Computed properties of HfZrSn (Pnma)

The starting structure is a calculated one from the Alexandria database (agm001023858).

Method
Our DFT code relaxed the cell in r2SCAN, with our DFT code's soft PAW datasets, plane waves to 500 eV, Gaussian smearing of 0.1 eV. That geometry also served for the hybrid HSE06 (our DFT code) and the hybrid HISS+SOC (our DFT code). A copy was also relaxed with PBEsol (our DFT code).

Computing times, on virtual CPUs of a shared AMD EPYC server
Method | k-points | One run
r2SCAN (our DFT code) | 5×6×3 | 91 s on 1 CPU
r2SCAN (GPAW) | 5×6×3 | not given
PBEsol (our DFT code) | 5×6×3 | 57 s on 1 CPU
r2SCAN+SOC (our DFT code) | 5×6×3 | 2.2 min on 2 CPUs
HSE06 (our DFT code) | 5×6×3 | 94 s on 6 CPUs
HISS+SOC (our DFT code) | 5×6×3 | 7 min on 16 CPUs
One run is the wall time to compute the 12-atom cell from scratch, at fixed geometry with those k-points, plus any analysis of its bands, orbitals and charges, which differs between methods.

HSE06 tends to make a metal's bands too wide and its moments too large, so a GGA is often nearer to measurement. HISS+SOC tends to make a metal's bands too wide and its moments too large, so a GGA is often nearer to measurement. HISS is a doubly range-separated hybrid on PBE, with exact exchange only at middle range. The density of states is a broadened average over interpolated bands, and can be 20% or more from the value at the Fermi level itself.

Structure
The crystal is orthorhombic (Pnma). Its primitive cell in fractional coordinates:
a, b, c = 5.941, 4.842, 9.139 Å; α, β, γ = 90°, 90°, 90°
Zr 0.6108 0.25 0.1954
Zr 0.3892 0.75 0.8046
Zr 0.8892 0.75 0.6954
Zr 0.1108 0.25 0.3046
Sn 0.6744 0.25 0.8645
Sn 0.3256 0.75 0.1355
Sn 0.8256 0.75 0.3645
Sn 0.1744 0.25 0.6355
Hf 0.6509 0.25 0.5334
Hf 0.3491 0.75 0.4666
Hf 0.8491 0.75 0.0334
Hf 0.1509 0.25 0.9666

Properties
Formation energy (eV/atom): r2SCAN gives −0.446, PBEsol gives −0.475
Volume per atom (Å³): r2SCAN gives 21.91, PBEsol gives 21.30
Bulk modulus (GPa): PBEsol gives 120
Density of states within 0.4 eV of E_F (states/eV per atom): r2SCAN gives 0.75, HSE06 gives 0.60, PBEsol gives 0.80, HISS+SOC gives 0.58
Shear modulus (GPa): PBEsol gives 56
Debye temperature from elasticity (K): PBEsol gives 283

It has no band gap in r2SCAN, and the states at the Fermi level are mainly Hf d and Zr d. It has none in HSE06 or HISS+SOC either. The machine-learned potential MACE-MPA-0 disagrees on the shear modulus, giving 37 GPa.

Stability
At 0 K, PBEsol finds no imaginary vibration at the zone centre.